Crystal record: BaSrGaNbO6 (R-3m)

This crystal was derived from Ba2TlNbO6 (I4/m) by replacing Tl by Ga, then making a 2 + 2 superlattice of Ba and Sr (111) planes.

HSE06: hybrid DFT (VASP), gave the structure
r2SCAN: meta-GGA DFT (VASP), relaxed for itself
SevenNet-0: machine-learned potential, relaxed for itself
r2SCAN+rVV10: meta-GGA DFT (VASP), at the HSE06 geometry

Computing times, on virtual CPUs of a shared AMD EPYC server
Method | k-points | One run
HSE06 (VASP) | 3×3×3 | 40 min on 16 CPUs
r2SCAN (VASP) | 4×4×4 | 4 min on 4 CPUs
r2SCAN+rVV10 (VASP) | 4×4×4 | 8 min on 2 CPUs
HSE06+BSE (VASP) | 4×4×4 | 24 min on 16 CPUs
SevenNet-0 | n/a | under 1 s on 1 CPU
One run is the wall time to compute the 20-atom cell from scratch, at fixed geometry with those k-points, plus any analysis of its bands, orbitals and charges, which differs between methods. Semilocal runs correct the energies, forces and stresses of HSE06 (VASP) for a coarse k-mesh, and a single run's time leaves them out. The time of a method with +BSE in its name includes its semilocal bands and screening, but not the run whose gap it borrows.

The HSE06 k-mesh is coarse, which can put its gap about 0.05 eV off.

data_BaSrGaNbO6
_symmetry_space_group_name_H-M 'R-3m'
_symmetry_Int_Tables_number 166
_cell_length_a 5.634
_cell_length_b 5.634
_cell_length_c 27.567
_cell_angle_alpha 90
_cell_angle_beta 90
_cell_angle_gamma 120
loop_
_atom_site_label
_atom_site_fract_x
_atom_site_fract_y
_atom_site_fract_z
O1 0.3338 0.1669 0.0406
O2 0.0049 0.5024 0.1245
Nb1 0 0 0
Nb2 0 0 0.5
Sr1 0 0 0.3745
Ba1 0 0 0.1247
Ga1 0 0 0.2507

Nb has 6 O at 1.98 Å; Ga has 6 O at 2.00 to 2.01 Å.

At 0 K, SevenNet-0 finds it unstable, with imaginary vibration at the zone centre (down to 50i cm⁻¹).

Property | HSE06 | r2SCAN | SevenNet-0 | r2SCAN+rVV10
Band gap (eV) | 4.91 | 3.74 | n/a | 3.81
Formation energy (eV/atom) | −2.821 | −3.001 | −2.653 | n/a
Volume per atom (Å³) | 12.63 | 12.73 | 13.26 | n/a
Bulk modulus (GPa) | n/a | n/a | 148 | n/a

In HSE06 the gap is direct in this ordered cell; the valence edge is mainly O p; the conduction edge is mainly Nb d. Excitons were added by the Bethe-Salpeter equation (HSE06+BSE, in VASP), on PBEsol bands moved rigidly to the gap of HSE06. A supercell's folded zone can make an indirect gap and its exciton count as direct. In tests, such excitons' binding energies lay up to 35% above those of published calculations. The ions are held still. In a polar crystal their screening weakens the real binding, at times severalfold if it is well under 1 eV. The equation's k-mesh and limited bands can put its refractive index 5% off, or 10% near the absorption edge. HSE06's gap is often 1 to 3 eV too narrow in a wide-gap crystal, and about 1 eV in a thin film, which puts the excitons too low by as much, and an index up to 15% too high. In HSE06+BSE, the lowest direct exciton's binding energy is 0.82 eV and the mean refractive index at 589 nm is 2.23. The binding energy counts from the smallest direct gap, and that exciton is dark or weak.